Crystal record: Sr2CoBiO6 (I4/m)

The starting structure is a calculated one from the Alexandria database (agm002298847).

Our DFT code relaxed the cell in PBEsol, with our DFT code's soft PAW datasets, plane waves to 420 eV, Gaussian smearing of 0.1 eV. A copy was also relaxed with the machine-learned potential PET-OMat-S and r2SCAN (VASP).

Computing times, on virtual CPUs of a shared AMD EPYC server
Method | k-points | One run
PBEsol (our DFT code) | 7×7×7 | 46 s on 1 CPU
r2SCAN (VASP) | 7×7×7 | not given
r2SCAN-L (VASP) | 7×7×7 | not given
PET-OMat-S | n/a | under 1 s on 1 CPU
One run is the wall time to compute the 10-atom cell from scratch, at fixed geometry with those k-points, plus any analysis of its bands, orbitals and charges, which differs between methods.

A machine-learned potential finds that this structure, once disturbed, distorts and gains at least 11 meV per atom. PBEsol often misses the gap of magnetic compounds like this one. The density of states is a broadened average over interpolated bands, and can be 20% or more from the value at the Fermi level itself. Bulk Sr2CoBiO6 was computed with parallel spins. At its relaxed geometry under PBEsol, the lower of two antiparallel starts ends about 15 meV per magnetic atom higher, and no other order was tried.

Property | Method and value
Formation energy (eV/atom) | PBEsol gives −1.803
Spin moment per atom (μB) | PBEsol gives 0.14, r2SCAN gives 0.40
Volume per atom (Å³) | PBEsol gives 12.73, PET-OMat-S gives 13.53
Density of states at E_F (states/eV per atom) | PBEsol gives 0.59, r2SCAN gives 0.03
Highest phonon at Γ (cm⁻¹) | PBEsol gives 515, PET-OMat-S gives 505

It has no band gap in PBEsol, and the states at the Fermi level are mainly Co d and O p. The hybrid HSE06 in our DFT code has no result, as its electronic state failed the program's own checks. The hybrid HISS in our DFT code has no result, as its electronic state failed the program's own checks.

At 0 K, PBEsol finds it unstable, with imaginary vibration at the zone centre (down to 62i cm⁻¹).

The crystal is tetragonal, I4/m (No. 87), with a = 5.582 Å, c = 8.173 Å. Its sites are O 4e (0, 0, 0.265), 8h (0.323, 0.213, 0); Co 2b (0, 0, 1/2); Sr 4d (0, 1/2, 1/4); Bi 2a (0, 0, 0).